Relaxed structures from a DFT study of Ni on Zr's site in ZrO2 (P42/nmc)

They can include metastable forms and reference structures, such as a clean host or a free molecule. Learned potentials proposed many of the starting structures, and made any amorphous part.

A periodic cell (NiO40Zr19, charge -2, atomic moments summing to 2 μB), relaxed in r2SCAN:
60
Lattice="3.6008 7.2017 -5.2272 3.6008 7.2017 5.2272 7.2017 -3.6008 -5.2272" pbc="T T T"
O 9.933 2.732 -8.117
O 8.131 4.472 -7.541
Zr 10.073 4.505 -6.602
Zr 6.367 4.496 -6.494
O 6.301 2.672 -5.525
O 9.906 2.726 -5.524
O 6.302 6.34 -5.526
O 9.928 6.287 -5.54
O 13.509 9.877 -5.497
O 4.536 4.509 -4.95
O 8.133 8.093 -4.971
O 8.173 0.897 -4.914
O 8.031 4.502 -4.913
O 11.647 8.119 -4.921
Zr 11.69 6.301 -3.956
Zr 8.151 -0.911 -3.909
Zr 4.472 2.719 -3.937
Zr 8.104 2.698 -3.907
Zr 4.526 6.322 -3.921
Zr 8.058 6.307 -3.906
Zr 8.081 9.876 -3.921
Zr 11.706 9.9 -3.888
O 6.286 5.996 -2.991
O 6.321 10.204 -2.991
O 6.335 -0.955 -2.916
O 2.67 2.657 -2.901
O 6.284 2.702 -2.914
O 9.925 2.697 -2.913
O 9.877 6.352 -2.916
O 9.876 9.867 -2.89
O 4.524 0.898 -2.35
O 4.663 8.103 -2.361
O 7.947 8.097 -2.361
O 8.077 0.957 -2.296
O 4.427 4.429 -2.318
O 8.134 4.448 -2.298
O 11.679 8.128 -2.315
O 8.181 11.773 -2.319
Zr 2.706 0.899 -1.37
Zr 9.738 8.095 -1.374
Zr 6.305 0.933 -1.282
Zr 2.642 4.504 -1.267
Zr 6.264 4.538 -1.338
Zr 9.907 4.465 -1.282
Zr 6.346 11.664 -1.338
Ni 6.305 8.1 -1.007
O 2.702 2.659 -0.298
O 6.295 2.723 -0.27
O 6.312 6.24 -0.267
O 9.88 6.313 -0.312
O 6.293 9.961 -0.266
O 0.868 0.905 0.257
O 4.465 4.49 0.278
O 8.154 4.481 0.305
O 4.477 8.095 0.28
O 8.126 8.105 0.279
Zr 4.536 6.279 1.291
Zr 8.122 6.298 1.272
O 6.339 6.34 2.326
O 4.486 8.1 2.879

A periodic cell (NiO40Zr19), relaxed in r2SCAN:
60
Lattice="3.6008 7.2017 -5.2272 3.6008 7.2017 5.2272 7.2017 -3.6008 -5.2272" pbc="T T T"
O 9.942 2.8 -8.096
O 8.106 4.48 -7.561
Zr 10.049 4.488 -6.587
Zr 6.34 4.494 -6.499
O 6.188 2.671 -5.479
O 10.015 2.732 -5.478
O 10.002 6.232 -5.457
O 6.288 6.327 -5.534
O 13.473 9.937 -5.481
O 8.13 0.935 -4.963
O 4.443 4.539 -4.98
O 8.069 4.466 -4.96
O 8.14 8.06 -4.88
O 11.747 8.103 -4.939
Zr 8.163 -0.836 -3.895
Zr 8.101 2.7 -3.87
Zr 4.473 2.777 -3.93
Zr 8.043 6.237 -3.893
Zr 4.524 6.317 -3.917
Zr 11.675 6.344 -3.894
Zr 8.08 9.889 -3.917
Zr 11.704 9.902 -3.91
O 6.278 5.928 -3.016
O 6.324 10.275 -3.016
O 6.362 -1.036 -2.864
O 2.677 2.639 -2.912
O 9.925 2.637 -2.893
O 6.28 2.765 -2.894
O 9.845 6.436 -2.864
O 9.864 9.802 -2.869
O 4.406 4.43 -2.351
O 8.198 11.774 -2.353
O 4.564 0.865 -2.317
O 8.032 0.95 -2.328
O 8.174 4.455 -2.33
O 11.702 8.126 -2.335
O 4.792 8.098 -2.167
O 7.815 8.104 -2.161
Zr 2.703 0.903 -1.379
Zr 6.276 4.483 -1.374
Zr 9.763 8.117 -1.359
Zr 6.33 11.721 -1.373
Zr 2.665 4.511 -1.272
Zr 6.313 0.876 -1.225
Zr 9.893 4.526 -1.226
Ni 6.304 8.102 -0.849
O 6.287 6.282 -0.387
O 6.321 9.922 -0.387
O 2.718 2.678 -0.307
O 6.334 2.667 -0.253
O 9.804 6.371 -0.229
O 4.56 4.466 0.247
O 0.864 0.943 0.344
O 8.057 4.499 0.287
O 4.772 8.105 0.328
O 7.827 8.099 0.335
Zr 4.53 6.227 1.298
Zr 8.132 6.258 1.334
O 6.326 6.362 2.316
O 4.441 8.138 2.91

A periodic cell (NiO40Zr19, atomic moments summing to 1.9 μB), relaxed in r2SCAN:
60
Lattice="3.6008 7.2017 -5.2272 3.6008 7.2017 5.2272 7.2017 -3.6008 -5.2272" pbc="T T T"
O 9.969 2.836 -8.082
O 8.104 4.499 -7.588
Zr 6.362 4.464 -6.532
Zr 10.086 4.494 -6.504
O 6.292 6.29 -5.57
O 6.209 2.68 -5.492
O 9.899 2.651 -5.476
O 9.871 6.331 -5.487
O 13.451 9.929 -5.468
O 8.053 0.905 -4.972
O 4.382 4.486 -4.994
O 8.103 4.466 -4.974
O 8.067 8.104 -4.97
O 11.77 8.084 -4.955
Zr 8.079 6.264 -3.957
Zr 8.188 -0.87 -3.902
Zr 4.487 2.712 -3.944
Zr 8.13 2.692 -3.896
Zr 4.527 6.261 -3.931
Zr 11.652 6.31 -3.902
Zr 8.12 9.907 -3.947
Zr 11.741 9.915 -3.922
O 6.305 5.943 -3.04
O 6.362 10.281 -3.02
O 6.4 -1.076 -2.851
O 2.681 2.589 -2.948
O 9.917 2.612 -2.857
O 6.294 2.794 -2.9
O 9.849 6.439 -2.863
O 9.892 9.816 -2.879
O 4.601 0.881 -2.4
O 4.411 4.427 -2.376
O 11.728 8.13 -2.355
O 8.046 0.936 -2.346
O 8.182 4.466 -2.338
O 7.913 8.121 -2.314
O 8.212 11.793 -2.349
O 4.857 8.139 -2.136
Zr 2.744 0.89 -1.377
Zr 6.285 4.515 -1.394
Zr 6.332 11.702 -1.374
Zr 6.326 0.918 -1.261
Zr 2.674 4.501 -1.289
Zr 9.841 8.096 -1.341
Zr 9.899 4.506 -1.238
Ni 6.449 8.095 -1.038
O 6.13 6.397 -0.413
O 6.261 9.8 -0.355
O 2.687 2.693 -0.321
O 6.34 2.683 -0.262
O 9.854 6.322 -0.227
O 4.585 4.494 0.23
O 7.968 8.056 0.198
O 8.014 4.531 0.266
O 0.893 0.9 0.381
O 4.239 8.108 0.423
Zr 4.515 6.27 1.301
Zr 8.199 6.251 1.359
O 6.344 6.424 2.255
O 4.462 8.127 2.975

A periodic cell (NiO40Zr19, atomic moments summing to 3.7 μB), relaxed in r2SCAN:
60
Lattice="3.6008 7.2017 -5.2272 3.6008 7.2017 5.2272 7.2017 -3.6008 -5.2272" pbc="T T T"
O 9.939 2.796 -8.097
O 8.098 4.465 -7.599
Zr 6.347 4.487 -6.573
Zr 9.967 4.489 -6.491
O 9.892 2.63 -5.485
O 6.314 2.768 -5.485
O 6.302 6.261 -5.543
O 9.871 6.356 -5.48
O 13.443 9.932 -5.471
O 8.018 0.9 -4.985
O 4.335 4.458 -4.98
O 8.19 4.495 -4.981
O 11.821 8.046 -4.975
O 8.025 8.12 -4.913
Zr 8.135 -0.892 -3.949
Zr 4.51 2.684 -3.908
Zr 8.108 2.697 -3.912
Zr 4.504 6.249 -3.932
Zr 8.076 6.282 -3.945
Zr 11.631 6.293 -3.893
Zr 8.099 9.945 -3.933
Zr 11.705 9.9 -3.931
O 6.297 6.005 -2.992
O 6.311 10.199 -2.993
O 2.676 2.621 -2.942
O 9.913 2.617 -2.864
O 6.298 2.79 -2.865
O 9.866 9.808 -2.868
O 6.37 -1.037 -2.847
O 9.843 6.439 -2.847
O 8.044 0.943 -2.359
O 8.168 4.464 -2.361
O 11.711 8.143 -2.375
O 8.172 11.754 -2.352
O 4.549 0.893 -2.307
O 4.435 4.46 -2.347
O 4.694 8.084 -2.27
O 7.912 8.117 -2.265
Zr 6.302 4.535 -1.355
Zr 6.307 11.668 -1.353
Zr 2.71 0.897 -1.318
Zr 6.322 0.921 -1.278
Zr 2.656 4.507 -1.344
Zr 9.895 4.475 -1.28
Ni 6.302 8.097 -1.297
Zr 9.844 8.11 -1.263
O 6.265 6.489 -0.37
O 6.326 9.709 -0.373
O 2.701 2.734 -0.316
O 9.934 6.241 -0.251
O 6.365 2.666 -0.244
O 4.664 4.534 0.248
O 0.969 0.873 0.316
O 7.979 4.552 0.257
O 4.229 8.109 0.37
O 8.376 8.091 0.367
Zr 4.507 6.308 1.317
Zr 8.188 6.304 1.335
O 6.337 6.383 2.287
O 4.465 8.114 2.925

A periodic cell (NiO40Zr19, charge +2), relaxed in r2SCAN:
60
Lattice="3.6008 7.2017 -5.2272 3.6008 7.2017 5.2272 7.2017 -3.6008 -5.2272" pbc="T T T"
O 10.007 5.973 -8.096
O 9.945 2.895 -8.04
O 7.942 4.476 -7.647
Zr 9.672 4.528 -6.556
Zr 6.204 4.527 -6.519
O 6.274 6.338 -5.565
O 6.265 2.738 -5.488
O 13.511 9.867 -5.493
O 10.038 2.82 -5.402
O 10.027 6.225 -5.408
O 8.116 1.029 -5.077
O 4.498 4.532 -5.065
O 8.078 4.536 -5.043
O 11.805 8.043 -5.036
O 8.111 8.096 -4.902
Zr 8.068 -0.754 -4.062
Zr 4.471 2.791 -3.972
Zr 4.439 6.247 -4.029
Zr 8.025 9.917 -3.952
Zr 11.674 9.865 -3.963
Zr 8.02 2.761 -3.896
Zr 7.961 6.311 -3.866
Zr 11.582 6.394 -3.808
O 6.221 10.138 -3.056
O 2.677 2.472 -3.048
O 6.176 6.079 -2.98
O 6.255 2.804 -2.881
O 9.829 9.732 -2.905
O 9.827 2.595 -2.844
O 9.795 6.499 -2.839
O 8.109 11.733 -2.459
O 7.942 0.895 -2.444
O 4.362 4.438 -2.445
O 8.136 4.511 -2.399
O 11.775 8.094 -2.435
O 4.589 0.745 -2.323
O 7.855 8.089 -2.187
Zr 2.692 0.915 -1.437
Zr 6.242 4.521 -1.414
Zr 9.817 8.144 -1.354
Zr 6.204 11.634 -1.43
Zr 2.707 4.63 -1.268
Zr 6.295 0.873 -1.212
Zr 9.844 4.483 -1.227
O 4.811 8.091 -1.231
Ni 6.653 8.078 -0.763
O 6.672 9.882 -0.486
O 2.697 2.742 -0.407
O 6.654 6.269 -0.396
O 6.383 2.683 -0.272
O 9.92 6.344 -0.254
O 4.568 4.526 0.169
O 4.965 8.106 0.224
O 8.192 4.44 0.261
O 8.155 8.088 0.292
O 0.903 0.926 0.374
Zr 8.111 6.21 1.308
Zr 4.408 6.201 1.39
O 6.263 6.393 2.258
O 4.368 8.115 2.805

A periodic cell (NiO40Zr19, charge +2, atomic moments summing to 1.9 μB), relaxed in r2SCAN:
60
Lattice="3.6008 7.2017 -5.2272 3.6008 7.2017 5.2272 7.2017 -3.6008 -5.2272" pbc="T T T"
O 9.978 2.895 -8.061
O 10.012 6.002 -8.092
O 7.998 4.47 -7.631
Zr 6.232 4.51 -6.554
Zr 9.725 4.523 -6.508
O 6.259 6.297 -5.556
O 6.29 2.745 -5.499
O 13.503 9.893 -5.495
O 9.934 2.725 -5.427
O 9.948 6.32 -5.449
O 8.065 0.987 -5.082
O 4.434 4.474 -5.08
O 8.123 4.542 -5.022
O 8.044 8.116 -4.969
O 11.83 8.061 -5.043
Zr 8.088 -0.774 -4.046
Zr 4.467 6.214 -4.039
Zr 8.043 9.913 -3.952
Zr 11.713 9.898 -3.963
Zr 4.481 2.744 -3.939
Zr 8.056 2.741 -3.929
Zr 7.994 6.336 -3.896
Zr 11.609 6.396 -3.863
O 2.673 2.527 -2.99
O 6.207 6.097 -2.964
O 6.24 10.121 -3.007
O 6.278 2.812 -2.882
O 9.835 6.471 -2.864
O 9.856 9.774 -2.915
O 9.85 2.592 -2.849
O 4.575 0.811 -2.374
O 7.972 0.913 -2.448
O 4.398 4.436 -2.444
O 8.144 4.518 -2.39
O 11.775 8.126 -2.448
O 8.111 11.716 -2.442
O 7.933 8.107 -2.293
Zr 2.694 0.912 -1.39
Zr 6.265 4.516 -1.417
Zr 9.88 8.145 -1.363
Zr 6.226 11.648 -1.425
Zr 6.296 0.909 -1.261
Zr 9.86 4.494 -1.252
Zr 2.702 4.59 -1.304
O 4.784 8.064 -1.166
Ni 6.69 8.073 -0.838
O 2.685 2.751 -0.373
O 6.504 9.79 -0.36
O 6.371 2.684 -0.276
O 9.933 6.32 -0.267
O 6.54 6.358 -0.309
O 4.595 4.528 0.171
O 8.131 4.483 0.241
O 8.214 8.086 0.25
O 4.551 8.095 0.296
O 0.947 0.911 0.413
Zr 8.144 6.228 1.327
Zr 4.433 6.2 1.374
O 6.286 6.351 2.284
O 4.404 8.094 2.85

A periodic cell (NiO40Zr19, charge +4), relaxed in r2SCAN:
60
Lattice="3.6008 7.2017 -5.2272 3.6008 7.2017 5.2272 7.2017 -3.6008 -5.2272" pbc="T T T"
O 9.816 2.697 -8.037
O 7.997 4.496 -7.662
Zr 6.228 4.45 -6.575
Zr 9.773 4.508 -6.612
O 5.976 6.234 -5.677
O 10.105 2.851 -5.373
O 13.447 10.029 -5.424
O 6.301 2.787 -5.349
O 10.098 6.18 -5.305
O 8.091 4.547 -5.072
O 8.111 7.993 -5.012
O 11.91 8.045 -4.959
O 8.198 1 -4.946
Zr 4.379 6.313 -3.979
Zr 8.099 -0.819 -3.929
Zr 8.112 2.793 -3.917
Zr 8.237 6.267 -3.885
Zr 8.06 9.794 -3.935
Zr 11.633 9.944 -3.902
Zr 4.622 2.75 -3.757
Zr 11.645 6.515 -3.627
O 6.309 6.603 -3.243
O 6.3 -0.978 -2.772
O 9.867 2.699 -2.761
O 2.756 2.771 -2.844
O 6.265 9.582 -2.843
O 9.828 9.834 -2.789
O 6.392 2.7 -2.727
O 9.882 6.417 -2.671
O 8.025 11.698 -2.466
O 4.603 4.618 -2.422
O 8.103 4.592 -2.423
O 8.125 0.778 -2.344
O 4.539 0.889 -2.328
O 8.061 8.023 -2.304
O 11.704 8.144 -2.28
O 4.474 7.845 -2.248
Ni 6.273 7.829 -1.922
Zr 6.335 0.801 -1.258
Zr 2.665 0.901 -1.327
Zr 6.355 4.404 -1.258
Zr 2.794 4.573 -1.286
Zr 9.906 4.626 -1.253
Zr 6.26 11.912 -1.299
Zr 9.835 8.19 -1.212
O 6.338 6.443 -0.718
O 6.121 8.943 -0.458
O 6.368 2.584 -0.162
O 2.743 2.727 -0.238
O 9.887 6.401 -0.123
O 0.845 0.98 0.245
O 4.609 4.472 0.212
O 7.99 4.576 0.231
O 7.757 11.527 0.199
O 8.146 8.22 0.307
O 5.214 8.456 0.348
Zr 8.136 6.373 1.304
Zr 4.441 6.176 1.361
O 6.278 6.406 2.162
O 4.442 8.169 2.787

A periodic cell (NiO40Zr19, charge +4, atomic moments summing to 3.6 μB), relaxed in r2SCAN:
60
Lattice="3.6008 7.2017 -5.2272 3.6008 7.2017 5.2272 7.2017 -3.6008 -5.2272" pbc="T T T"
O 9.862 2.743 -8.098
O 8.026 4.497 -7.692
Zr 9.816 4.472 -6.654
Zr 6.289 4.438 -6.577
O 10.236 2.81 -5.483
O 6.242 6.192 -5.517
O 13.469 10.011 -5.468
O 6.3 2.804 -5.349
O 10.004 6.193 -5.325
O 8.196 4.412 -5.129
O 8.155 0.971 -4.988
O 11.896 8.024 -4.987
O 8.083 8.037 -4.873
Zr 8.114 6.15 -4.069
Zr 4.401 6.253 -4.017
Zr 8.167 -0.883 -3.933
Zr 8.066 2.701 -3.851
Zr 8.078 9.883 -3.942
Zr 11.655 9.931 -3.949
Zr 4.559 2.71 -3.798
Zr 11.531 6.546 -3.605
O 6.334 6.292 -2.954
O 9.904 2.617 -2.852
O 2.692 2.711 -2.893
O 6.351 -0.993 -2.78
O 6.315 2.759 -2.757
O 9.838 9.801 -2.787
O 6.334 10.117 -2.836
O 9.649 6.63 -2.703
O 8.149 4.505 -2.465
O 8.176 11.834 -2.453
O 8.031 0.933 -2.38
O 4.535 4.565 -2.423
O 4.575 7.976 -2.416
O 11.722 8.16 -2.3
O 4.553 0.897 -2.245
O 7.848 8.281 -2.191
Ni 6.213 7.605 -1.723
Zr 6.291 11.832 -1.424
Zr 2.636 0.902 -1.344
Zr 6.344 4.415 -1.307
Zr 2.793 4.554 -1.305
Zr 9.852 4.59 -1.251
Zr 6.336 0.806 -1.226
Zr 9.898 8.181 -1.124
O 5.973 8.926 -0.467
O 6.23 6.368 -0.414
O 2.737 2.73 -0.264
O 6.388 2.613 -0.188
O 9.981 6.322 -0.144
O 0.973 0.9 0.214
O 4.628 4.454 0.2
O 8.004 4.586 0.199
O 7.767 11.538 0.167
O 4.984 8.487 0.311
O 8.282 8.157 0.367
Zr 4.522 6.208 1.32
Zr 8.166 6.375 1.341
O 6.311 6.507 2.27
O 4.346 8.238 2.776

A periodic cell (NiO40Zr19, charge -4), relaxed in r2SCAN:
60
Lattice="3.6008 7.2017 -5.2272 3.6008 7.2017 5.2272 7.2017 -3.6008 -5.2272" pbc="T T T"
O 9.897 2.472 -8.199
O 8.221 4.551 -7.56
Zr 6.409 4.503 -6.493
Zr 9.961 4.584 -6.432
O 6.453 2.669 -5.613
O 9.642 2.694 -5.632
O 13.565 9.813 -5.53
O 6.32 6.323 -5.444
O 9.762 6.391 -5.449
O 8.034 8.145 -5.008
O 11.597 8.111 -4.986
O 8.081 0.819 -4.922
O 4.655 4.443 -4.916
O 8.057 4.554 -4.889
Zr 8.114 2.683 -3.955
Zr 11.67 6.275 -3.985
Zr 8.149 -0.972 -3.867
Zr 4.436 2.653 -3.894
Zr 4.543 6.254 -3.917
Zr 8.08 6.404 -3.874
Zr 8.172 9.894 -3.949
Zr 11.735 9.867 -3.929
O 6.276 2.656 -2.975
O 9.934 2.715 -2.961
O 6.406 10.199 -3.041
O 9.957 10.16 -2.97
O 6.33 -0.75 -2.857
O 2.622 2.672 -2.862
O 6.306 6.109 -2.888
O 9.893 6.128 -2.868
O 4.354 7.983 -2.468
O 8.286 8.148 -2.523
O 11.593 8.07 -2.375
O 4.478 0.992 -2.326
O 8.12 1.084 -2.336
O 4.462 4.411 -2.292
O 8.079 4.368 -2.264
O 8.18 11.841 -2.267
Zr 6.322 0.956 -1.373
Zr 6.32 11.617 -1.362
Zr 2.706 0.899 -1.272
Zr 9.903 4.402 -1.344
Zr 2.613 4.494 -1.307
Zr 6.259 4.617 -1.29
Zr 9.826 8.011 -1.252
Ni 5.335 9.017 -1.325
O 2.647 2.686 -0.3
O 6.239 2.755 -0.317
O 9.928 6.204 -0.272
O 6.352 9.971 -0.14
O 6.348 6.187 -0.05
O 0.94 0.855 0.27
O 8.239 4.442 0.298
O 4.373 4.548 0.273
O 8.335 8.081 0.348
O 4.185 7.993 0.456
Zr 8.129 6.269 1.276
Zr 4.65 6.258 1.4
O 6.422 6.321 2.462
O 4.543 7.999 2.937

A periodic cell (NiO40Zr19, charge -4, atomic moments summing to 1.8 μB), relaxed in r2SCAN:
60
Lattice="3.6008 7.2017 -5.2272 3.6008 7.2017 5.2272 7.2017 -3.6008 -5.2272" pbc="T T T"
O 9.871 2.249 -8.391
O 8.215 4.464 -7.668
Zr 6.345 4.514 -6.502
Zr 9.894 4.758 -6.436
O 9.595 2.776 -5.802
O 13.784 9.811 -5.73
O 6.478 2.701 -5.578
O 6.179 6.308 -5.497
O 9.709 6.537 -5.356
O 8.059 4.641 -4.991
O 11.764 8.137 -5.027
O 8.081 0.844 -4.933
O 4.626 4.373 -4.93
O 7.762 8.139 -4.79
Zr 8.155 2.746 -4.037
Zr 4.498 6.3 -4.015
Zr 11.681 6.293 -3.973
Zr 8.108 -0.953 -3.87
Zr 8.042 9.93 -3.91
Zr 11.61 9.856 -3.853
Zr 4.44 2.635 -3.765
Zr 8.062 6.396 -3.766
O 9.978 2.994 -3.186
O 6.375 2.701 -2.923
O 6.227 6.063 -2.907
O 9.935 6.099 -2.868
O 9.84 10.147 -2.906
O 6.272 -0.715 -2.818
O 2.59 2.747 -2.778
O 6.304 9.915 -2.798
O 4.212 7.907 -2.57
O 8.294 1.157 -2.405
O 8.279 8.068 -2.39
O 11.514 8.1 -2.383
O 8.092 4.48 -2.332
O 8.093 11.851 -2.319
O 4.479 4.308 -2.235
O 4.539 1.187 -2.103
Zr 6.517 0.97 -1.414
Zr 9.967 4.4 -1.438
Zr 2.6 4.528 -1.344
Zr 6.289 4.524 -1.341
Ni 5.38 8.849 -1.319
Zr 2.733 0.952 -1.217
Zr 9.813 8.035 -1.168
Zr 6.36 11.493 -1.186
O 6.22 2.682 -0.22
O 2.637 2.757 -0.196
O 9.9 6.187 -0.248
O 6.39 6.104 -0.065
O 6.441 9.812 -0.024
O 0.923 0.933 0.201
O 8.281 4.313 0.199
O 4.328 8.061 0.243
O 4.307 4.578 0.316
O 8.399 8.045 0.515
Zr 8.145 6.123 1.188
Zr 4.714 6.313 1.372
O 6.494 6.336 2.455
O 4.626 8.035 2.831

A periodic cell (NiO40Zr19, charge -3, atomic moments summing to 1 μB), relaxed in r2SCAN:
60
Lattice="3.6008 7.2017 -5.2272 3.6008 7.2017 5.2272 7.2017 -3.6008 -5.2272" pbc="T T T"
O 9.882 2.544 -8.156
O 8.198 4.548 -7.576
Zr 10.011 4.526 -6.572
Zr 6.384 4.505 -6.512
O 6.424 2.671 -5.581
O 9.783 2.727 -5.581
O 9.864 6.331 -5.561
O 6.335 6.344 -5.498
O 13.53 9.842 -5.527
O 8.097 8.139 -5.063
O 8.168 0.862 -4.919
O 4.624 4.485 -4.943
O 8.037 4.535 -4.918
O 11.573 8.113 -4.937
Zr 8.143 -0.991 -3.945
Zr 4.427 2.717 -3.905
Zr 8.105 2.698 -3.943
Zr 4.521 6.319 -3.904
Zr 11.687 6.299 -3.933
Zr 8.066 6.386 -3.943
Zr 8.089 9.879 -3.905
Zr 11.704 9.898 -3.944
O 6.26 2.667 -2.955
O 9.948 2.732 -2.955
O 6.309 6.084 -2.952
O 6.299 10.118 -2.954
O 6.335 -0.746 -2.932
O 9.874 6.145 -2.931
O 9.927 10.062 -2.93
O 2.652 2.756 -2.826
O 4.391 8.08 -2.556
O 8.219 8.122 -2.556
O 4.462 0.929 -2.401
O 8.116 1.05 -2.287
O 4.465 4.441 -2.308
O 8.094 4.353 -2.289
O 11.612 8.058 -2.348
O 8.144 11.765 -2.307
Zr 6.297 0.957 -1.357
Zr 9.913 4.438 -1.358
Zr 2.703 0.897 -1.337
Zr 2.624 4.495 -1.284
Zr 6.278 4.556 -1.348
Zr 9.799 8.072 -1.343
Zr 6.331 11.646 -1.35
O 2.672 2.654 -0.272
O 6.276 2.757 -0.301
O 9.942 6.265 -0.333
O 6.329 6.189 -0.159
Ni 6.303 8.101 -0.152
O 6.277 10.013 -0.16
O 0.907 0.858 0.163
O 4.34 8.085 0.244
O 8.266 8.114 0.246
O 4.38 4.513 0.285
O 8.23 4.483 0.289
Zr 4.579 6.28 1.323
Zr 8.123 6.297 1.293
O 6.354 6.245 2.401
O 4.546 8.072 2.824

A periodic cell (NiO40Zr19, charge -1, atomic moments summing to 2.8 μB), relaxed in r2SCAN:
60
Lattice="3.6008 7.2017 -5.2272 3.6008 7.2017 5.2272 7.2017 -3.6008 -5.2272" pbc="T T T"
O 9.93 2.788 -8.113
O 8.093 4.458 -7.581
Zr 6.347 4.5 -6.542
Zr 9.979 4.502 -6.53
O 6.34 2.743 -5.509
O 9.87 2.654 -5.508
O 6.3 6.286 -5.524
O 9.881 6.353 -5.524
O 13.474 9.904 -5.487
O 8.052 0.887 -4.956
O 4.402 4.474 -4.953
O 8.155 4.51 -4.957
O 11.779 8.079 -4.962
O 8.059 8.119 -4.932
Zr 8.109 -0.91 -3.923
Zr 4.499 2.688 -3.92
Zr 8.103 2.698 -3.925
Zr 4.515 6.274 -3.91
Zr 8.098 6.305 -3.921
Zr 11.685 6.288 -3.94
Zr 8.09 9.925 -3.91
Zr 11.704 9.899 -3.917
O 6.305 6.043 -2.966
O 6.3 10.159 -2.967
O 6.324 -1.022 -2.896
O 9.912 2.632 -2.885
O 2.683 2.651 -2.912
O 6.296 2.767 -2.885
O 9.885 6.421 -2.897
O 9.878 9.812 -2.886
O 11.716 8.145 -2.354
O 4.524 0.9 -2.324
O 8.05 0.925 -2.335
O 4.445 4.481 -2.321
O 8.159 4.479 -2.337
O 4.658 8.096 -2.304
O 7.951 8.106 -2.303
O 8.162 11.721 -2.322
Zr 2.704 0.899 -1.311
Zr 6.304 0.947 -1.29
Zr 2.66 4.499 -1.315
Zr 9.905 4.451 -1.29
Zr 6.304 4.573 -1.323
Ni 6.305 8.099 -1.306
Zr 9.83 8.098 -1.302
Zr 6.304 11.628 -1.322
O 2.708 2.713 -0.297
O 6.336 2.696 -0.259
O 9.929 6.246 -0.297
O 6.313 6.444 -0.313
O 6.296 9.755 -0.313
O 0.945 0.879 0.294
O 4.603 4.524 0.274
O 8.028 4.52 0.265
O 4.252 8.098 0.345
O 8.354 8.102 0.346
Zr 4.506 6.309 1.308
Zr 8.124 6.31 1.288
O 6.323 6.348 2.315
O 4.484 8.1 2.904

A periodic cell (NiO40Zr19, charge +1, atomic moments summing to 0.9 μB), relaxed in r2SCAN:
60
Lattice="3.6008 7.2017 -5.2272 3.6008 7.2017 5.2272 7.2017 -3.6008 -5.2272" pbc="T T T"
O 9.957 2.83 -8.086
O 8.084 4.466 -7.57
Zr 9.993 4.479 -6.554
Zr 6.32 4.495 -6.505
O 6.186 2.689 -5.464
O 10.014 2.715 -5.463
O 6.292 6.317 -5.53
O 13.458 9.936 -5.471
O 9.983 6.234 -5.426
O 8.087 0.94 -4.989
O 4.426 4.534 -5.001
O 8.108 4.46 -4.987
O 8.133 8.07 -4.861
O 11.752 8.092 -4.947
Zr 8.146 -0.827 -3.912
Zr 8.102 2.701 -3.863
Zr 4.475 2.774 -3.927
Zr 8.062 6.226 -3.917
Zr 4.524 6.295 -3.928
Zr 11.661 6.346 -3.869
Zr 8.085 9.918 -3.934
Zr 11.704 9.902 -3.917
O 6.293 5.937 -3.006
O 6.316 10.264 -3.004
O 2.682 2.629 -2.909
O 9.924 2.607 -2.88
O 6.282 2.791 -2.881
O 9.848 9.765 -2.859
O 6.378 -1.077 -2.838
O 9.827 6.483 -2.837
O 4.414 4.445 -2.372
O 8.194 11.758 -2.374
O 4.581 0.851 -2.304
O 8.02 0.947 -2.345
O 8.19 4.455 -2.347
O 11.727 8.137 -2.343
O 4.843 8.097 -2.12
O 7.755 8.104 -2.103
Zr 2.703 0.904 -1.373
Zr 6.29 4.48 -1.382
Zr 6.32 11.727 -1.38
Zr 2.69 4.513 -1.278
Zr 9.835 8.127 -1.32
Zr 6.32 0.872 -1.201
Zr 9.886 4.532 -1.2
Ni 6.306 8.102 -0.843
O 6.271 6.31 -0.376
O 6.334 9.896 -0.376
O 2.715 2.69 -0.303
O 6.346 2.671 -0.244
O 9.819 6.368 -0.198
O 4.575 4.475 0.224
O 8.049 4.512 0.279
O 4.754 8.114 0.346
O 0.87 0.935 0.36
O 7.84 8.092 0.357
Zr 4.529 6.234 1.301
Zr 8.145 6.257 1.36
O 6.321 6.372 2.319
O 4.424 8.153 2.921

A periodic cell (NiO40Zr19, charge +1, atomic moments summing to 2.7 μB), relaxed in r2SCAN:
60
Lattice="3.6008 7.2017 -5.2272 3.6008 7.2017 5.2272 7.2017 -3.6008 -5.2272" pbc="T T T"
O 9.937 2.767 -8.04
O 8.127 4.505 -7.557
Zr 6.378 4.45 -6.489
Zr 10.104 4.496 -6.54
O 6.281 6.299 -5.585
O 6.223 2.691 -5.42
O 9.995 2.723 -5.422
O 9.928 6.253 -5.378
O 13.42 9.988 -5.422
O 4.316 4.478 -4.951
O 8.133 0.933 -4.943
O 8.072 4.468 -4.944
O 11.842 8.03 -4.929
O 8.091 8.078 -4.903
Zr 8.194 -0.873 -3.91
Zr 4.524 2.721 -3.874
Zr 8.101 2.701 -3.867
Zr 4.476 6.318 -3.947
Zr 8.004 6.261 -3.904
Zr 8.125 9.895 -3.945
Zr 11.698 9.902 -3.904
Zr 11.559 6.317 -3.804
O 6.221 5.855 -3.054
O 6.375 10.343 -3.051
O 6.423 -1.01 -2.773
O 9.906 2.643 -2.83
O 6.301 2.758 -2.825
O 9.775 6.426 -2.771
O 9.859 9.823 -2.806
O 4.602 0.866 -2.295
O 8.05 0.956 -2.312
O 4.379 4.325 -2.299
O 8.155 4.452 -2.318
O 4.758 8.106 -2.305
O 7.812 8.088 -2.256
O 11.68 8.093 -2.327
O 8.226 11.88 -2.304
Zr 2.697 0.901 -1.398
Zr 6.267 4.407 -1.375
Zr 6.338 11.803 -1.377
Zr 2.627 4.558 -1.262
Zr 9.7 8.107 -1.292
Zr 6.342 0.841 -1.209
Zr 9.863 4.558 -1.217
Ni 6.294 8.102 -0.947
O 6.237 6.416 -0.621
O 6.381 9.788 -0.63
O 2.729 2.705 -0.357
O 6.386 2.618 -0.193
O 9.891 6.337 -0.152
O 0.919 0.921 0.291
O 4.686 4.525 0.277
O 7.964 4.574 0.298
O 4.604 8.143 0.274
O 8.056 8.068 0.307
Zr 4.484 6.283 1.349
Zr 8.244 6.295 1.419
O 6.346 6.497 2.168
O 6.258 9.708 2.166
O 4.395 8.139 2.905
